Computed properties of PdAuAg2 (Pmm2)

The starting structure is that of PtAu (P-6m2), with Pt replaced by Ag and half of the Au replaced by Pd in one ordered arrangement.

How was it computed?
PBEsol: plane-wave DFT (VASP), gave the structure
PET-MAD-S 1.6: machine-learned potential, relaxed for itself

Computing times, on virtual CPUs of a shared server
Method | k-points | One run
PBEsol (VASP) | 12×8×7 | 81 s on 1 CPU
r2SCAN+rVV10 (VASP) | 12×8×7 | 3.2 min on 2 CPUs
PET-MAD-S 1.6 | n/a | under 1 s on 1 CPU
One run is the wall time to compute the 4-atom cell from scratch, at fixed geometry with those k-points, plus any analysis of its bands, orbitals and charges, which differs between methods.

The density of states is a broadened average over interpolated bands, and can be 20% or more from the value at the Fermi level itself. The Fermi velocity is from interpolated bands, which at times puts it 10 to 20% too low. A review of the runs doubts the density of states and mean Fermi velocity, as the k-mesh, or the interpolation on it, may be too coarse.

Where are the atoms?
The crystal is orthorhombic, Pmm2 (No. 25), with a = 2.833 Å, b = 4.681 Å, c = 4.860 Å. Its sites are Pd 1d (1/2, 1/2, 0.502); Ag 1a (0, 0, 0.663), 1c (1/2, 0, 0.168); Au 1b (0, 1/2, 0.001).

What is known of its stability?
At 0 K, PBEsol finds no imaginary vibration at the zone centre.

What does the calculation predict?
Property | PBEsol | PET-MAD-S 1.6
Formation energy (eV/atom) | −0.073 | −0.070
Volume per atom (Å³) | 16.11 | 16.82
Bulk modulus (GPa) | 153 | 116
Density of states at E_F (states/eV per atom) | 0.32 | n/a
Shear modulus (GPa) | 44 | 34
Debye temperature from elasticity (K) | 241 | 215
Highest phonon at Γ (cm⁻¹) | 188 | 173
Mean Fermi velocity (10⁵ m/s) | 9.0 | n/a

It has no band gap in PBEsol.